Computed properties of Ba3CaZr4O12 (P-42m)

Ba3CaZr4O12 was derived from BaZrO3 (I4/mcm) by replacing 25% of the Ba by Ca in an ordered pattern.

r2SCAN: meta-GGA DFT (VASP), gave the structure
HSE03: hybrid DFT (VASP), at the r2SCAN geometry
PBEsol: plane-wave DFT (Quantum ESPRESSO), relaxed for itself

Computing times, on virtual CPUs of a shared AMD EPYC server
Method | k-points | One run
r2SCAN (VASP) | 4×4×3 | not given
r2SCAN (GPAW) | 4×4×3 | not given
PBEsol (Quantum ESPRESSO) | 4×4×3 | 2.6 min on 6 CPUs
rSCAN (Quantum ESPRESSO) | 4×4×3 | 4.7 min on 16 CPUs
HSE03 (VASP) | 2×2×2 | not given
One run is the wall time to compute the 20-atom cell from scratch, at fixed geometry with those k-points, plus any analysis of its bands, orbitals and charges, which differs between methods.

A machine-learned potential finds that this structure, once disturbed, distorts and gains at least 5 meV per atom.

The crystal is tetragonal (P-42m). Its primitive cell in POSCAR format:
Ba3CaZr4O12
1.0
0 -5.8668 0
0 0 -5.8668
8.4127 0 0
O Zr Ca Ba
12 4 1 3
Direct
0 0 0.75
0.5 0.5 0.25
0 0 0.25
0.5 0.5 0.75
0.2888 0.7888 0.9969
0.7949 0.2949 0.4834
0.2051 0.7051 0.4834
0.7112 0.2112 0.9969
0.7112 0.7888 0.5031
0.2051 0.2949 0.0166
0.7949 0.7051 0.0166
0.2888 0.2112 0.5031
0 0 0.0035
0.5 0.5 0.4965
0 0 0.4965
0.5 0.5 0.0035
0 0.5 0.25
0.5 0 0.75
0.5 0 0.25
0 0.5 0.75

Band gap (eV): r2SCAN gives 3.95, HSE03 gives 4.66, PBEsol gives 3.44
Formation energy (eV/atom): r2SCAN gives −3.612, PBEsol gives −3.362
Volume per atom (Å³): r2SCAN gives 14.48, PBEsol gives 14.24
Harmonic-mean electron mass (m_e): r2SCAN gives 0.700, PBEsol gives 0.713

In r2SCAN the valence edge is mainly O p; the conduction edge is mainly Zr d.

A sample of this composition has been made, with a cell that fits Pm-3m (Ako, 2020).

At 0 K, the machine-learned potential SevenNet-l3i5+D3(BJ) finds it unstable, with imaginary vibration at the zone centre (down to 112i cm⁻¹).